Relaxed structures: Nb2C

In Nb2C, one Nb atom in 18 was replaced by Ga, Ge or As. All runs used one cell of 27 atoms, in which the atoms and the lattice relaxed.

Nb2C (P-3m1), relaxed in MS0 (VASP):
{"group": "P-3m1", "cell": {"a": 3.123, "c": 4.967}, "sites": [["C", "1a", 0, 0, 0], ["Nb", "2d", "1/3", "2/3", 0.2503]]}

Ga substituting for Nb in Nb2C (P-3m1), 1 in 18, relaxed in r2SCAN (our DFT code):
{"group": "R3m", "cell": {"a": 9.386, "c": 14.927}, "sites": [["C", "9b", 0.1041, 0.5521, 0.5518], ["C", "9b", 0.1102, 0.5551, 0.2218], ["C", "9b", 0.1111, 0.2222, 0.2228], ["Ga", "3a", 0, 0, 0.9893], ["Nb", "3a", 0, 0, 0.307], ["Nb", "3a", 0, 0, 0.6364], ["Nb", "9b", 0.219, 0.1095, 0.8061], ["Nb", "9b", 0.2196, 0.1098, 0.1384], ["Nb", "9b", 0.2219, 0.4437, 0.1388], ["Nb", "18c", 0.0003, 0.3293, 0.9713]]}

Ga substituting for Nb in Nb2C (P-3m1), 1 in 18, relaxed in PBEsol (our DFT code):
{"group": "R3m", "cell": {"a": 9.318, "c": 14.812}, "sites": [["C", "9b", 0.1048, 0.5524, 0.5523], ["C", "9b", 0.1102, 0.5551, 0.2217], ["C", "9b", 0.111, 0.5555, 0.8896], ["Ga", "3a", 0, 0, 0.9876], ["Nb", "3a", 0, 0, 0.3069], ["Nb", "3a", 0, 0, 0.6362], ["Nb", "9b", 0.2191, 0.1095, 0.8061], ["Nb", "9b", 0.2195, 0.1097, 0.1385], ["Nb", "9b", 0.2219, 0.4439, 0.1389], ["Nb", "18c", 0.0002, 0.3297, 0.9714]]}

Ga substituting for Nb in Nb2C (P-3m1), 1 in 18, relaxed in MS0 (VASP):
{"group": "R3m", "cell": {"a": 9.363, "c": 14.893}, "sites": [["C", "9b", 0.1045, 0.5522, 0.5518], ["C", "9b", 0.1103, 0.5552, 0.2214], ["C", "9b", 0.1111, 0.5555, 0.8894], ["Ga", "3a", 0, 0, 0.9935], ["Nb", "3a", 0, 0, 0.3068], ["Nb", "3a", 0, 0, 0.6357], ["Nb", "9b", 0.2187, 0.1093, 0.8063], ["Nb", "9b", 0.2195, 0.1098, 0.1386], ["Nb", "9b", 0.2218, 0.4436, 0.1388], ["Nb", "18c", 0.0002, 0.3289, 0.9708]]}

Ga substituting for Nb in Nb2C (P-3m1), 1 in 18, relaxed in HSE06 (our DFT code):
{"group": "R3m", "cell": {"a": 9.335, "c": 14.865}, "sites": [["C", "9b", 0.1038, 0.5519, 0.5519], ["C", "9b", 0.1105, 0.5552, 0.2217], ["C", "9b", 0.111, 0.222, 0.2228], ["Ga", "3a", 0, 0, 0.9888], ["Nb", "3a", 0, 0, 0.3069], ["Nb", "3a", 0, 0, 0.6359], ["Nb", "9b", 0.2193, 0.1096, 0.8065], ["Nb", "9b", 0.2196, 0.1098, 0.1387], ["Nb", "9b", 0.2217, 0.4435, 0.1391], ["Nb", "18c", 0.0043, 0.3376, 0.6377]]}

Ge substituting for Nb in Nb2C (P-3m1), 1 in 18, relaxed in r2SCAN (our DFT code):
{"group": "R3m", "cell": {"a": 9.367, "c": 15.009}, "sites": [["C", "9b", 0.1061, 0.553, 0.5517], ["C", "9b", 0.1099, 0.555, 0.2209], ["C", "9b", 0.1108, 0.2216, 0.2227], ["Ge", "3a", 0, 0, 0.0035], ["Nb", "3a", 0, 0, 0.3072], ["Nb", "3a", 0, 0, 0.6355], ["Nb", "9b", 0.2184, 0.1092, 0.8046], ["Nb", "9b", 0.2213, 0.1107, 0.1391], ["Nb", "9b", 0.222, 0.4439, 0.1384], ["Nb", "18c", 0.0004, 0.3285, 0.9703]]}

Ge substituting for Nb in Nb2C (P-3m1), 1 in 18, relaxed in PBEsol (our DFT code):
{"group": "R3m", "cell": {"a": 9.296, "c": 14.897}, "sites": [["C", "9b", 0.1073, 0.5536, 0.5525], ["C", "9b", 0.1099, 0.5549, 0.2207], ["C", "9b", 0.1108, 0.2216, 0.2227], ["Ge", "3a", 0, 0, 0.0014], ["Nb", "3a", 0, 0, 0.3069], ["Nb", "3a", 0, 0, 0.6354], ["Nb", "9b", 0.2183, 0.1091, 0.8045], ["Nb", "9b", 0.2216, 0.1108, 0.1393], ["Nb", "9b", 0.2219, 0.4439, 0.1384], ["Nb", "18c", 0.0002, 0.3288, 0.9704]]}

Ge substituting for Nb in Nb2C (P-3m1), 1 in 18, relaxed in MS0 (VASP):
{"group": "R3m", "cell": {"a": 9.341, "c": 14.961}, "sites": [["C", "9b", 0.1067, 0.5533, 0.552], ["C", "9b", 0.1101, 0.5551, 0.2208], ["C", "9b", 0.1108, 0.2217, 0.2227], ["Ge", "3a", 0, 0, 0.0036], ["Nb", "3a", 0, 0, 0.307], ["Nb", "3a", 0, 0, 0.6353], ["Nb", "9b", 0.2183, 0.1092, 0.805], ["Nb", "9b", 0.2211, 0.1105, 0.1392], ["Nb", "9b", 0.2219, 0.4438, 0.1385], ["Nb", "18c", 0.0004, 0.3285, 0.97]]}

Ge substituting for Nb in Nb2C (P-3m1), 1 in 18, relaxed in HSE06 (our DFT code):
{"group": "R3m", "cell": {"a": 9.316, "c": 14.923}, "sites": [["C", "9b", 0.1059, 0.5529, 0.5522], ["C", "9b", 0.1103, 0.5551, 0.221], ["C", "9b", 0.1107, 0.2213, 0.2225], ["Ge", "3a", 0, 0, 0.0014], ["Nb", "3a", 0, 0, 0.3068], ["Nb", "3a", 0, 0, 0.6355], ["Nb", "9b", 0.2186, 0.1093, 0.8054], ["Nb", "9b", 0.2211, 0.1106, 0.139], ["Nb", "9b", 0.2219, 0.4438, 0.1386], ["Nb", "18c", 0.0003, 0.3288, 0.9701]]}

As substituting for Nb in Nb2C (P-3m1), 1 in 18, relaxed in r2SCAN (our DFT code):
{"group": "R3m", "cell": {"a": 9.343, "c": 15.184}, "sites": [["As", "3a", 0, 0, 0.0162], ["C", "9b", 0.1087, 0.5544, 0.5486], ["C", "9b", 0.1093, 0.5546, 0.22], ["C", "9b", 0.1111, 0.2222, 0.2243], ["Nb", "3a", 0, 0, 0.3088], ["Nb", "3a", 0, 0, 0.634], ["Nb", "9b", 0.2189, 0.1094, 0.8023], ["Nb", "9b", 0.2207, 0.1104, 0.1419], ["Nb", "9b", 0.2218, 0.4437, 0.1388], ["Nb", "18c", 0.0008, 0.3264, 0.9688]]}

As substituting for Nb in Nb2C (P-3m1), 1 in 18, relaxed in PBEsol (our DFT code):
{"group": "R3m", "cell": {"a": 9.271, "c": 15.058}, "sites": [["As", "3a", 0, 0, 0.0142], ["C", "9b", 0.1093, 0.5547, 0.2198], ["C", "9b", 0.1105, 0.5552, 0.55], ["C", "9b", 0.1111, 0.2222, 0.2241], ["Nb", "3a", 0, 0, 0.3084], ["Nb", "3a", 0, 0, 0.6338], ["Nb", "9b", 0.2189, 0.1094, 0.8023], ["Nb", "9b", 0.2211, 0.1106, 0.1418], ["Nb", "9b", 0.2217, 0.4434, 0.1386], ["Nb", "18c", 0.0004, 0.3266, 0.969]]}

As substituting for Nb in Nb2C (P-3m1), 1 in 18, relaxed in MS0 (VASP):
{"group": "R3m", "cell": {"a": 9.312, "c": 15.125}, "sites": [["As", "3a", 0, 0, 0.015], ["C", "9b", 0.1096, 0.5548, 0.2198], ["C", "9b", 0.1102, 0.5551, 0.5497], ["C", "9b", 0.1111, 0.2221, 0.2242], ["Nb", "3a", 0, 0, 0.3085], ["Nb", "3a", 0, 0, 0.6338], ["Nb", "9b", 0.2187, 0.1094, 0.8027], ["Nb", "9b", 0.2207, 0.1104, 0.1417], ["Nb", "9b", 0.2217, 0.4434, 0.1387], ["Nb", "18c", 0.0007, 0.3266, 0.9687]]}

As substituting for Nb in Nb2C (P-3m1), 1 in 18, relaxed in HSE06 (our DFT code):
{"group": "R3m", "cell": {"a": 9.283, "c": 15.115}, "sites": [["As", "3a", 0, 0, 0.0156], ["C", "9b", 0.1095, 0.5548, 0.2199], ["C", "9b", 0.1095, 0.5548, 0.5491], ["C", "9b", 0.111, 0.222, 0.2242], ["Nb", "3a", 0, 0, 0.3084], ["Nb", "3a", 0, 0, 0.6337], ["Nb", "9b", 0.219, 0.1095, 0.8026], ["Nb", "9b", 0.2208, 0.1104, 0.1421], ["Nb", "9b", 0.2217, 0.4435, 0.1391], ["Nb", "18c", 0.0006, 0.3262, 0.9686]]}
